Relaxed structures: Ba2Lu2O5

In Ba2Lu2O5, one O atom in 20 (site 1 of 3) was replaced by N, P or Se. All runs used one cell of 36 atoms, in which the atoms and the lattice relaxed.

N substituting for O (site 1 of 3) in Ba2Lu2O5 (Ima2), 1 in 20, spin-polarized, relaxed in HSE06:
36
Lattice="0 6.3138 -6.1464 0 -6.3263 -6.1593 -8.2938 3.1569 -3.0732" pbc="T T T"
N -4.147 0.801 -13.054
O -6.014 3.558 -12.472
Lu -8.292 3.147 -12.343
Lu -4.147 2.763 -12.035
O -8.111 1.595 -10.793
O -0.183 1.595 -10.793
O -4.147 2.332 -9.969
O -6.011 -0.417 -9.407
O -2.283 -0.417 -9.407
O -6.017 5.899 -9.434
Lu -8.291 6.308 -9.268
Ba -6.508 -3.019 -9.234
Ba -1.785 -3.019 -9.234
Ba -6.536 3.304 -9.211
Ba -1.758 3.304 -9.211
Lu -4.147 0.443 -9.036
O -8.101 1.544 -7.717
O -0.192 1.544 -7.717
O -8.114 7.874 -7.72
O -4.147 0.862 -6.968
O -2.28 -2.756 -6.325
O -6.025 3.554 -6.328
O -2.268 3.554 -6.328
Lu -0.002 -3.167 -6.197
Ba -6.526 -0.151 -6.163
Ba -1.767 -0.151 -6.163
Ba -6.537 6.14 -6.124
Ba -1.757 6.14 -6.124
Lu -4.147 2.719 -5.973
O -8.112 1.605 -4.641
O -0.182 1.605 -4.641
O -4.147 2.273 -3.919
O -2.277 -0.415 -3.288
Lu -0.003 -0.005 -3.122
Lu -4.147 0.413 -2.934
O -0.18 1.56 -1.573

N substituting for O (site 1 of 3) in Ba2Lu2O5 (Ima2), 1 in 20, spin-polarized, relaxed in PBEsol (doubtful: it relaxed to a cell whose proportions differ from the given one's by over 8%):
36
Lattice="0 6.2628 -6.0627 0 -6.2789 -6.0792 -8.2259 3.1314 -3.0314" pbc="T T T"
N -4.113 0.807 -12.897
O -5.986 3.521 -12.31
Lu -4.113 2.71 -11.914
O -8.036 1.586 -10.637
O -0.19 1.586 -10.637
O -4.113 2.307 -9.852
O -5.972 -0.427 -9.27
O -2.254 -0.427 -9.27
O -5.987 5.859 -9.296
Ba -6.444 -3.02 -9.092
Ba -1.781 -3.02 -9.092
Lu -8.214 -0.014 -9.141
Lu -0.012 -0.014 -9.141
Ba -6.467 3.277 -9.094
Ba -1.759 3.277 -9.094
Lu -4.113 0.432 -8.932
O -8.029 1.528 -7.608
O -0.197 1.528 -7.608
O -8.05 7.804 -7.603
O -4.113 0.854 -6.884
O -5.984 3.526 -6.264
O -2.242 3.526 -6.264
O -2.24 -2.742 -6.247
Ba -6.457 -0.152 -6.068
Ba -1.768 -0.152 -6.068
Lu -8.218 3.129 -6.106
Lu -0.008 3.129 -6.106
Ba -6.452 6.118 -6.059
Ba -1.773 6.118 -6.059
Lu -4.113 2.702 -5.904
O -8.028 1.589 -4.579
O -0.198 1.589 -4.579
O -4.113 2.262 -3.87
O -2.239 -0.404 -3.233
Lu -4.113 0.416 -2.868
O -0.175 1.541 -1.54

N substituting for O (site 1 of 3) in Ba2Lu2O5 (Ima2), 1 in 20, spin-polarized, relaxed in r2SCAN:
36
Lattice="0 6.2973 -6.1318 0 -6.3089 -6.1438 -8.3029 3.1486 -3.0659" pbc="T T T"
N -4.151 0.822 -13.048
O -6.029 3.531 -12.435
Lu -4.151 2.752 -12.019
O -8.125 1.593 -10.762
O -0.178 1.593 -10.762
O -4.151 2.316 -9.965
O -6.024 -0.402 -9.373
O -2.279 -0.402 -9.373
O -6.032 5.9 -9.39
Ba -6.508 -3.028 -9.21
Ba -1.795 -3.028 -9.21
Lu -8.301 -0.009 -9.245
Lu -0.002 -0.009 -9.245
Ba -6.538 3.282 -9.192
Ba -1.765 3.282 -9.192
Lu -4.151 0.441 -9.024
O -8.118 1.54 -7.695
O -0.185 1.54 -7.695
O -8.131 7.853 -7.696
O -4.151 0.872 -6.971
O -2.274 -2.766 -6.303
O -6.038 3.531 -6.307
O -2.265 3.531 -6.307
Lu -0.001 3.144 -6.177
Ba -6.527 -0.137 -6.148
Ba -1.776 -0.137 -6.148
Ba -6.539 6.142 -6.116
Ba -1.764 6.142 -6.116
Lu -4.151 2.715 -5.969
O -8.12 1.601 -4.626
O -0.182 1.601 -4.626
O -4.151 2.252 -3.931
O -2.271 -0.397 -3.259
Lu 0.001 -0.005 -3.111
Lu -4.151 0.41 -2.926
O -0.172 1.555 -1.565

P substituting for O (site 1 of 3) in Ba2Lu2O5 (Ima2), 1 in 20, spin-polarized, relaxed in HSE06:
36
Lattice="0 6.2745 -6.1522 0 -6.3031 -6.1819 -8.4917 3.1373 -3.0761" pbc="T T T"
O -6.15 3.566 -12.465
Lu -8.404 3.129 -12.339
Lu -4.246 2.924 -11.926
O -8.332 1.571 -10.797
O -0.16 1.571 -10.797
O -4.246 2.45 -9.885
O -6.153 5.85 -9.628
O -6.173 -0.385 -9.366
O -2.319 -0.385 -9.366
Ba -6.596 -2.992 -9.297
Ba -1.896 -2.992 -9.297
Lu -8.428 6.233 -9.299
Ba -6.719 3.24 -9.177
Ba -1.772 3.24 -9.177
Lu -4.246 0.46 -9.131
O -8.32 1.516 -7.729
O -0.172 1.516 -7.729
O -8.271 7.818 -7.713
O -4.246 0.915 -7.049
P -4.246 6.777 -6.71
O -2.341 -2.709 -6.313
Ba -6.673 -0.081 -6.259
Ba -1.819 -0.081 -6.259
O -6.257 3.424 -6.266
O -2.235 3.424 -6.266
Lu -0.087 -3.146 -6.186
Lu -4.246 2.784 -6.053
Ba -6.94 6.035 -6.038
Ba -1.551 6.035 -6.038
O -8.371 1.581 -4.649
O -0.12 1.581 -4.649
O -4.246 2.271 -4.007
O -2.339 -0.425 -3.476
Lu -4.246 0.338 -3.189
Lu -0.064 -0.042 -3.147
O -0.22 1.543 -1.561

P substituting for O (site 1 of 3) in Ba2Lu2O5 (Ima2), 1 in 20, spin-polarized, relaxed in PBEsol (doubtful: it relaxed to a cell whose proportions differ from the given one's by over 8%):
36
Lattice="0 6.2268 -6.0934 0 -6.2511 -6.1185 -8.4129 3.1134 -3.0467" pbc="T T T"
O -6.101 3.546 -12.365
Lu -8.327 3.108 -12.214
Lu -4.206 2.907 -11.822
O -8.247 1.569 -10.681
O -0.165 1.569 -10.681
O -4.206 2.442 -9.793
O -6.105 5.796 -9.521
O -6.129 -0.377 -9.282
O -2.284 -0.377 -9.282
Ba -6.533 -2.98 -9.195
Ba -1.88 -2.98 -9.195
Lu -8.342 6.185 -9.202
Lu -4.206 0.46 -9.066
Ba -6.656 3.204 -9.08
Ba -1.757 3.204 -9.08
O -8.241 1.504 -7.645
O -0.172 1.504 -7.645
O -8.193 7.755 -7.632
O -4.206 0.91 -6.999
P -4.206 6.744 -6.648
O -2.312 -2.681 -6.272
Ba -6.604 -0.069 -6.197
Ba -1.809 -0.069 -6.197
O -6.206 3.402 -6.217
O -2.207 3.402 -6.217
Lu -0.086 -3.119 -6.121
Lu -4.206 2.764 -6.005
Ba -6.868 5.992 -5.977
Ba -1.545 5.992 -5.977
O -8.272 1.576 -4.592
O -0.141 1.576 -4.592
O -4.206 2.247 -3.978
O -2.308 -0.431 -3.427
Lu -0.07 -0.041 -3.109
Lu -4.206 0.332 -3.147
O -0.22 1.528 -1.538

P substituting for O (site 1 of 3) in Ba2Lu2O5 (Ima2), 1 in 20, spin-polarized, relaxed in r2SCAN:
36
Lattice="0 6.2575 -6.14 0 -6.2847 -6.1682 -8.4992 3.1288 -3.07" pbc="T T T"
O -6.165 3.545 -12.424
Lu -8.413 3.12 -12.311
Lu -4.25 2.926 -11.9
O -8.351 1.569 -10.771
O -0.148 1.569 -10.771
O -4.25 2.445 -9.87
O -6.17 5.843 -9.588
O -6.184 -0.363 -9.351
O -2.315 -0.363 -9.351
Ba -6.599 -3.008 -9.274
Ba -1.9 -3.008 -9.274
Lu -8.434 6.216 -9.275
Ba -6.724 3.217 -9.161
Ba -1.775 3.217 -9.161
Lu -4.25 0.463 -9.122
O -8.336 1.514 -7.711
O -0.163 1.514 -7.711
O -8.278 7.795 -7.693
O -4.25 0.918 -7.052
P -4.25 6.803 -6.735
O -2.334 -2.712 -6.284
Lu -0.086 -3.137 -6.171
Ba -6.675 -0.066 -6.244
Ba -1.824 -0.066 -6.244
O -6.267 3.4 -6.249
O -2.232 3.4 -6.249
Lu -4.25 2.776 -6.054
Ba -6.933 6.028 -6.025
Ba -1.566 6.028 -6.025
O -8.37 1.578 -4.633
O -0.129 1.578 -4.633
O -4.25 2.244 -4.027
O -2.329 -0.415 -3.448
Lu -4.25 0.327 -3.195
Lu -0.065 -0.042 -3.135
O -0.221 1.537 -1.553

Se substituting for O (site 1 of 3) in Ba2Lu2O5 (Ima2), 1 in 20, relaxed in HSE06:
36
Lattice="0 6.2885 -6.1775 0 -6.3367 -6.2272 -8.4689 3.1442 -3.0887" pbc="T T T"
Se -4.234 0.691 -13.124
O -6.149 3.612 -12.477
Lu -8.393 3.112 -12.395
Lu -4.234 3.001 -11.931
O -8.308 1.554 -10.845
O -0.161 1.554 -10.845
O -4.234 2.401 -9.921
O -6.14 5.816 -9.715
O -6.139 -0.429 -9.431
O -2.33 -0.429 -9.431
Ba -6.569 -3.046 -9.31
Ba -1.9 -3.046 -9.31
Lu -8.414 6.24 -9.337
Ba -6.712 3.233 -9.229
Ba -1.757 3.233 -9.229
Lu -4.234 0.426 -9.128
O -8.269 1.506 -7.766
O -0.199 1.506 -7.766
O -8.221 7.819 -7.728
O -4.234 0.856 -7.048
O -2.32 -2.677 -6.3
Ba -6.679 -0.099 -6.274
Ba -1.79 -0.099 -6.274
O -6.216 3.449 -6.347
O -2.253 3.449 -6.347
Lu -0.076 -3.176 -6.217
Lu -4.234 2.75 -6.102
Ba -6.921 6.049 -6.062
Ba -1.548 6.049 -6.062
O -8.32 1.582 -4.667
O -0.148 1.582 -4.667
O -4.234 2.256 -4.063
O -2.328 -0.472 -3.538
Lu -4.234 0.316 -3.29
Lu -0.055 -0.048 -3.16
O -0.248 1.53 -1.551

Se substituting for O (site 1 of 3) in Ba2Lu2O5 (Ima2), 1 in 20, relaxed in PBEsol (doubtful: it relaxed to a cell whose proportions differ from the given one's by over 8%):
36
Lattice="0 6.2485 -6.1233 0 -6.2878 -6.1639 -8.3891 3.1242 -3.0616" pbc="T T T"
O -6.101 3.594 -12.356
Lu -8.317 3.095 -12.278
Lu -4.195 2.993 -11.816
O -8.23 1.549 -10.74
O -0.159 1.549 -10.74
O -4.195 2.385 -9.825
O -6.091 5.777 -9.627
O -6.089 -0.424 -9.339
O -2.3 -0.424 -9.339
Ba -6.505 -3.03 -9.216
Ba -1.884 -3.03 -9.216
Ba -6.651 3.214 -9.15
Ba -1.739 3.214 -9.15
Lu -8.337 6.204 -9.249
Lu -4.195 0.428 -9.041
O -8.195 1.501 -7.69
O -0.194 1.501 -7.69
O -8.142 7.765 -7.655
O -4.195 0.844 -6.976
Se -4.195 7.009 -6.867
O -6.162 3.435 -6.292
O -2.227 3.435 -6.292
Lu -0.072 -3.153 -6.155
O -2.288 -2.655 -6.233
Ba -6.617 -0.092 -6.213
Ba -1.772 -0.092 -6.213
Lu -4.195 2.732 -6.056
Ba -6.849 6.021 -6.013
Ba -1.54 6.021 -6.013
O -8.237 1.58 -4.616
O -0.152 1.58 -4.616
O -4.195 2.246 -4.036
O -2.298 -0.472 -3.504
Lu -4.195 0.318 -3.276
Lu -0.052 -0.044 -3.126
O -0.247 1.516 -1.532

Se substituting for O (site 1 of 3) in Ba2Lu2O5 (Ima2), 1 in 20, relaxed in r2SCAN:
36
Lattice="0 6.2794 -6.1634 0 -6.3269 -6.2124 -8.4677 3.1397 -3.0817" pbc="T T T"
Se -4.234 0.723 -13.129
Lu -8.391 3.107 -12.364
O -6.154 3.597 -12.436
Lu -4.234 3.004 -11.906
O -8.317 1.551 -10.819
O -0.15 1.551 -10.819
O -4.234 2.393 -9.911
O -6.146 5.817 -9.679
O -6.144 -0.412 -9.404
O -2.324 -0.412 -9.404
Ba -6.562 -3.055 -9.285
Ba -1.905 -3.055 -9.285
Lu -8.412 6.23 -9.311
Ba -6.707 3.219 -9.21
Ba -1.76 3.219 -9.21
Lu -4.234 0.431 -9.113
O -8.284 1.506 -7.747
O -0.183 1.506 -7.747
O -8.226 7.804 -7.705
O -4.234 0.863 -7.047
O -2.313 -2.683 -6.273
Ba -6.674 -0.089 -6.259
Ba -1.794 -0.089 -6.259
O -6.22 3.43 -6.324
O -2.248 3.43 -6.324
Lu -0.077 -3.172 -6.2
Lu -4.234 2.743 -6.099
Ba -6.909 6.048 -6.049
Ba -1.559 6.048 -6.049
O -8.323 1.579 -4.652
O -0.145 1.579 -4.652
O -4.234 2.236 -4.076
O -2.322 -0.463 -3.516
Lu -4.234 0.309 -3.297
Lu -0.056 -0.049 -3.148
O -0.242 1.525 -1.542
